MgBeZn2Se4 (P3m1)

This crystal was built from MgBeZn2Te4 (P3m1; itself made from ZnTe by substitution) by replacing Te by Se.

We optimised the atoms and lattice with plane-wave r2SCAN in our DFT code, keeping the symmetry. We then ran the hybrid HSE06 (VASP) and the hybrid HISS+SOC (our DFT code) on the result. For comparison we relaxed it with PBEsol (our DFT code).

Computing times, on virtual CPUs of a shared AMD EPYC server
Method | k-points | One run
r2SCAN (our DFT code) | 8×8×2 | 48 s on 1 CPU
PBEsol (our DFT code) | 8×8×2 | 28 s on 1 CPU
r2SCAN+D3(BJ)-ATM (our DFT code) | 8×8×2 | 28 s on 1 CPU
MS1 (VASP) | 8×8×2 | not given
HSE06 (VASP) | 4×4×1 | not given
HISS+SOC (our DFT code) | 4×4×1 | 2.9 min on 2 CPUs
HSE06+BSE (VASP) | 12×12×3 | not given
One run is the wall time to compute the 8-atom cell from scratch, at fixed geometry with those k-points, plus any analysis of its bands, orbitals and charges, which differs between methods. The time of a method with +BSE in its name includes its semilocal bands and screening, but not the run whose gap it borrows.

HISS is a doubly range-separated hybrid on PBE, with exact exchange only at middle range.

Band gap (eV): r2SCAN gives 2.50, HSE06 gives 3.01, PBEsol gives 1.82, HISS+SOC gives 3.29
Formation energy (eV/atom): r2SCAN gives −0.968, PBEsol gives −0.783
Volume per atom (Å³): r2SCAN gives 22.23, PBEsol gives 21.88
Mean static permittivity: r2SCAN gives 8.5, PBEsol gives 9.0
Bulk modulus (GPa): PBEsol gives 62
Harmonic-mean electron mass (m_e): r2SCAN gives 0.172, PBEsol gives 0.143
Harmonic-mean hole mass (m_e): r2SCAN gives 0.45, PBEsol gives 0.38

In r2SCAN the gap is direct; the valence edge is mainly Se p; the conduction edge is mainly Zn s and Se s. Excitons were added by the Bethe-Salpeter equation (HSE06+BSE, in VASP), on r2SCAN bands moved rigidly to the gap of HSE06. The equation's k-mesh and limited bands can put its refractive index 5% off, or 10% near the absorption edge. HSE06's gap is often 1 to 3 eV too narrow in a wide-gap crystal, and about 1 eV in a thin film, which puts the excitons too low by as much, and an index up to 15% too high. In HSE06+BSE, the mean refractive index at 589 nm is 2.62.

At 0 K, r2SCAN finds no imaginary vibration at the zone centre.

The crystal is trigonal (P3m1). Its primitive cell in POSCAR format:
MgBeZn2Se4
1.0
3.9568 0 0
-1.9784 3.4267 0
0 0 13.1157
Be Mg Zn Se
1 1 2 4
Direct
0.6667 0.3333 0.2576
0.3333 0.6667 0.0087
0.3333 0.6667 0.4935
0.6667 0.3333 0.7454
0.3333 0.6667 0.2057
0.6667 0.3333 0.4278
0.3333 0.6667 0.6799
0.6667 0.3333 0.9313

Mg has 4 Se at 2.50 to 2.58 Å; Be has 4 Se at 2.23 to 2.38 Å; Zn has 4 Se at 2.44 Å.